Computed properties of LuScAsP (I-4m2)

LuScAsP was derived from ScP (Fm-3m) by replacing 50% of the Sc by Lu in an ordered pattern, then replacing 50% of the P by As in an ordered pattern.

How was it computed?
The geometry is from PBE (VASP, 450 eV cutoff) under symmetry constraints. Single-point runs followed with LAK (VASP). Values from the machine-learned potential PET-MAD-S 1.6 follow a separate relaxation.

Computing times, on virtual CPUs of a shared server
Method | k-points | One run
PBE (VASP) | 8×8×8 | 5.5 min on 1 CPU
LAK (VASP) | 8×8×8 | 5.3 min on 4 CPUs
PET-MAD-S 1.6 | n/a | under 1 s on 1 CPU
One run is the wall time to compute the 8-atom cell from scratch, at fixed geometry with those k-points, plus any analysis of its bands, orbitals and charges, which differs between methods.

The density of states is a broadened average over interpolated bands, and can be 20% or more from the value at the Fermi level itself. The formation energy's elemental references include orthorhombic P.

Where are the atoms?
The crystal is tetragonal (I-4m2). Its primitive cell in fractional coordinates:
a, b, c = 5.522, 5.522, 6.757 Å; α, β, γ = 114.12°, 114.12°, 90°
As 0.75 0.75 0.5
As 0 0.5 0
P 0.25 0.25 0.5
P 0.5 0 0
Lu 0.0042 0.0042 0.0084
Lu 0.4958 0.4958 0.9916
Sc 0.7457 0.2457 0.4915
Sc 0.2543 0.7543 0.5085

What is known of its stability?
At 0 K, PET-MAD-S 1.6 finds no imaginary vibration in a supercell of 64 atoms. Its PBE energy of mixing from LuScP2 and LuScAs2 in the P4/mmm structure is +8 meV/atom.

What does the calculation predict?
Method | Formation energy (eV/atom) | Volume per atom (Å³) | Bulk modulus (GPa) | Density of states within 0.4 eV of E_F (states/eV per atom)
PBE | −1.461 | 21.02 | n/a | 0.14
PET-MAD-S 1.6 | −1.703 | 20.78 | 91 | n/a
LAK | n/a | n/a | n/a | 0.09

It has no band gap in PBE.